Magnetic moments of Nd2Ni3Al5Pb4 (Cmcm)

The starting structure is that of Y2Co3Al9 (Cmcm), with Y replaced by Nd, Co replaced by Ni, and the Al on one of its sites replaced by Pb.

VASP relaxed the atoms and the lattice in PBE, with PBE PAW potentials (Al, Ni_pv, Nd_3, Pb_d), a 520 eV cutoff, Gaussian smearing of 0.1 eV and 4×4×3 k-points along the computed cell's own vectors. The spins are collinear and spin–orbit coupling is left out, so no moment has an orbital part. An atom's moment is the part within a sphere round it, so the atoms' moments needn't add up to the cell's.

Computing times, on virtual CPUs of a shared server
Method | k-points | Work | Runs | Total CPU time
PBE (VASP) | 4×4×3 | 1 cell of 28 atoms, relaxed | 11 | 15 h
A total includes any relaxation, mostly from another method's geometry, and further runs for band edges, spin states, other properties or references, whose cells and meshes can differ.

A machine-learned potential finds that the relaxed structure, once disturbed, distorts and gains about 34 meV per atom or more. The atoms moved far, or the cell changed much in shape, as it relaxed. So its bonds may not be those of the starting structure. The 4f electrons of Nd are frozen in the core, as in Nd³⁺, so no computed moment includes theirs. By Hund's rules the free ion has 3.27 μB, from spin and orbit together, and a crystal's field can lower that. The PBE formation energy is against the pure elements, each relaxed by the same method, and has no fitted corrections. In a test on known compounds, such values lay typically 0.05 eV per atom from measured enthalpies, and over 0.18 in one case of ten. It doesn't show whether the crystal is stable against other compounds.

The crystal is orthorhombic (Cmcm). Its 28-atom cell in fractional coordinates:
a, b, c = 9.362, 9.362, 9.402 Å; α, β, γ = 90°, 90°, 49.83°
Al 0.8599 0.1401 0.25
Al 0.1401 0.8599 0.75
Al 0.6775 0.3225 0.5207
Al 0.3225 0.6775 0.0207
Al 0.6775 0.3225 0.9793
Al 0.3225 0.6775 0.4793
Al 0.4618 0.3797 0.25
Al 0.5382 0.6203 0.75
Al 0.6203 0.5382 0.25
Al 0.3797 0.4618 0.75
Ni 0 0 0
Ni 0 0 0.5
Ni 0.6164 0.6164 0
Ni 0.3836 0.3836 0.5
Ni 0.3836 0.3836 0
Ni 0.6164 0.6164 0.5
Nd 0.2842 0.9485 0.25
Nd 0.7158 0.0515 0.75
Nd 0.0515 0.7158 0.25
Nd 0.9485 0.2842 0.75
Pb 0.6369 0.022 0.083
Pb 0.3631 0.978 0.583
Pb 0.978 0.3631 0.417
Pb 0.022 0.6369 0.917
Pb 0.3631 0.978 0.917
Pb 0.6369 0.022 0.417
Pb 0.022 0.6369 0.583
Pb 0.978 0.3631 0.083

Spin moments in μB, without the 4f electrons of Nd, in the same order of atoms:
PBE: 0.00 0.00 0.00 0.00 0.00 0.00 0.00 0.00 0.00 0.00 0.00 0.00 0.00 0.00 0.00 0.00 0.00 0.00 0.00 0.00 0.00 0.00 0.00 0.00 0.00 0.00 0.00 0.00

Net spin moment of the 28-atom cell, without the 4f electrons of Nd: PBE gives 0.00 μB
Formation energy: PBE gives −0.187 eV/atom
Volume: PBE gives 22.49 Å³ per atom

In PBE the state given has no atom with a moment of 0.1 μB or more, and no gap or one of under 0.1 eV. Its spins started with sizes of 1.5 μB on Ni. The crystal was first relaxed from a start with parallel spins, and two other patterns of signs were then tried at that geometry. Both ended with much the same moments as the first. An order that wasn't tried may lie lower. The relaxation kept the symmetry of the atoms and their starting spins. Any distortions of under 0.02 Å were then averaged out.